Relaxed structures: MgCdTe2

In MgCdTe2, every Te atom was replaced by O, S or Se. Each began in the structure of MgCdTe2, and the atoms and the lattice relaxed within its symmetry.

MgCdTe2 (I-42d), relaxed in r2SCAN (our DFT code):
{"group": "I-42d", "cell": {"a": 6.505, "c": 13.041}, "sites": [["Cd", "4b", 0, 0, 0.5], ["Mg", "4a", 0, 0, 0], ["Te", "8d", 0.2439, 0.75, 0.125]]}

MgCdTe2 (I-42d), relaxed in LDA (our DFT code):
{"group": "I-42d", "cell": {"a": 6.382, "c": 12.8}, "sites": [["Cd", "4b", 0, 0, 0.5], ["Mg", "4a", 0, 0, 0], ["Te", "8d", 0.2469, 0.75, 0.125]]}

MgCdTe2 (I-42d), relaxed in r2SCAN+D3(BJ)-ATM (our DFT code):
{"group": "I-42d", "cell": {"a": 6.473, "c": 12.979}, "sites": [["Cd", "4b", 0, 0, 0.5], ["Mg", "4a", 0, 0, 0], ["Te", "8d", 0.2436, 0.75, 0.125]]}

MgCdTe2 (I-42d), relaxed in PBEsol+D3 (SIESTA):
{"group": "I-42d", "cell": {"a": 6.416, "c": 12.896}, "sites": [["Cd", "4b", 0, 0, 0.5], ["Mg", "4a", 0, 0, 0], ["Te", "8d", 0.2462, 0.75, 0.125]]}

MgCdO2 (I-42d), relaxed in LDA (our DFT code):
{"group": "I-42d", "cell": {"a": 4.773, "c": 9.334}, "sites": [["Cd", "4b", 0, 0, 0.5], ["Mg", "4a", 0, 0, 0], ["O", "8d", 0.2109, 0.75, 0.125]]}

MgCdO2 (I-42d), relaxed in r2SCAN+D3(BJ)-ATM (our DFT code):
{"group": "I-42d", "cell": {"a": 4.846, "c": 9.35}, "sites": [["Cd", "4b", 0, 0, 0.5], ["Mg", "4a", 0, 0, 0], ["O", "8d", 0.2087, 0.75, 0.125]]}

MgCdS2 (I-42d), relaxed in r2SCAN (our DFT code):
{"group": "I-42d", "cell": {"a": 5.763, "c": 11.542}, "sites": [["Cd", "4b", 0, 0, 0.5], ["Mg", "4a", 0, 0, 0], ["S", "8d", 0.2352, 0.75, 0.125]]}

MgCdS2 (I-42d), relaxed in LDA (our DFT code):
{"group": "I-42d", "cell": {"a": 5.661, "c": 11.384}, "sites": [["Cd", "4b", 0, 0, 0.5], ["Mg", "4a", 0, 0, 0], ["S", "8d", 0.2384, 0.75, 0.125]]}

MgCdS2 (I-42d), relaxed in r2SCAN+D3(BJ)-ATM (our DFT code):
{"group": "I-42d", "cell": {"a": 5.74, "c": 11.497}, "sites": [["Cd", "4b", 0, 0, 0.5], ["Mg", "4a", 0, 0, 0], ["S", "8d", 0.2349, 0.75, 0.125]]}

MgCdSe2 (I-42d), relaxed in r2SCAN (our DFT code):
{"group": "I-42d", "cell": {"a": 6.033, "c": 12.093}, "sites": [["Cd", "4b", 0, 0, 0.5], ["Mg", "4a", 0, 0, 0], ["Se", "8d", 0.2378, 0.75, 0.125]]}

MgCdSe2 (I-42d), relaxed in r2SCAN+D3(BJ)-ATM (our DFT code):
{"group": "I-42d", "cell": {"a": 6.007, "c": 12.044}, "sites": [["Cd", "4b", 0, 0, 0.5], ["Mg", "4a", 0, 0, 0], ["Se", "8d", 0.2375, 0.75, 0.125]]}

MgCdSe2 (I-42d), relaxed in PBEsol+D3 (SIESTA):
{"group": "I-42d", "cell": {"a": 5.965, "c": 12.022}, "sites": [["Cd", "4b", 0, 0, 0.5], ["Mg", "4a", 0, 0, 0], ["Se", "8d", 0.2402, 0.75, 0.125]]}
